Computed properties of ZrSn2TiTe8 (C2/m)

ZrSn2TiTe8 was derived from Zr3TiTe8 (R-3m) by replacing 66.7% of the Zr by Sn in an ordered pattern.

r2SCAN+D3(BJ): meta-GGA DFT (VASP), gave the structure
HSE06+D3(BJ): hybrid DFT (VASP), at the r2SCAN+D3(BJ) geometry
rev-vdW-DF2: plane-wave DFT (VASP), relaxed for itself

Computing times, on virtual CPUs of a shared Intel Xeon server
Method | k-points | One run
r2SCAN+D3(BJ) (VASP) | 5×5×5 | not given
r2SCAN+D3(BJ) (GPAW) | 5×5×5 | 9.4 min on 8 CPUs
rev-vdW-DF2 (VASP) | 5×5×5 | not given
SCAN+rVV10 (VASP) | 5×5×5 | not given
HSE06+D3(BJ) (VASP) | 6×6×6 | not given
One run is the wall time to compute the 12-atom cell from scratch, at fixed geometry with those k-points, plus any analysis of its bands, orbitals and charges, which differs between methods. HSE06+D3(BJ) (VASP) takes its exact exchange from every second k-point along each axis.

HSE06+D3(BJ) tends to make a metal's bands too wide and its moments too large, so a GGA is often nearer to measurement. The density of states is a broadened average over interpolated bands, and can be 20% or more from the value at the Fermi level itself.

The crystal is monoclinic (C2/m). Its primitive cell in fractional coordinates:
a, b, c = 8.095, 8.095, 8.09 Å; α, β, γ = 61.42°, 61.42°, 58.21°
Ti 0.5 0.5 0.5
Zr 0 0 0.5
Sn 0.5 0 0
Sn 0 0.5 0
Te 0.2449 0.2449 0.2764
Te 0.7551 0.7551 0.7236
Te 0.7458 0.2626 0.7494
Te 0.2542 0.7374 0.2506
Te 0.7358 0.7358 0.2828
Te 0.2642 0.2642 0.7172
Te 0.2626 0.7458 0.7494
Te 0.7374 0.2542 0.2506

Formation energy (eV/atom): r2SCAN+D3(BJ) gives −0.503, rev-vdW-DF2 gives −0.419
Volume per atom (Å³): r2SCAN+D3(BJ) gives 31.42, rev-vdW-DF2 gives 31.12
Density of states within 0.4 eV of E_F (states/eV per atom): r2SCAN+D3(BJ) gives 0.44, HSE06+D3(BJ) gives 0.33, rev-vdW-DF2 gives 0.55

It has no band gap in r2SCAN+D3(BJ), and the states at the Fermi level are mainly Te p. It has none in HSE06+D3(BJ) either.

Its r2SCAN+D3(BJ) energy of mixing from Zr3TiTe8 and Sn3TiTe8 in the R-3m structure is +12 meV/atom.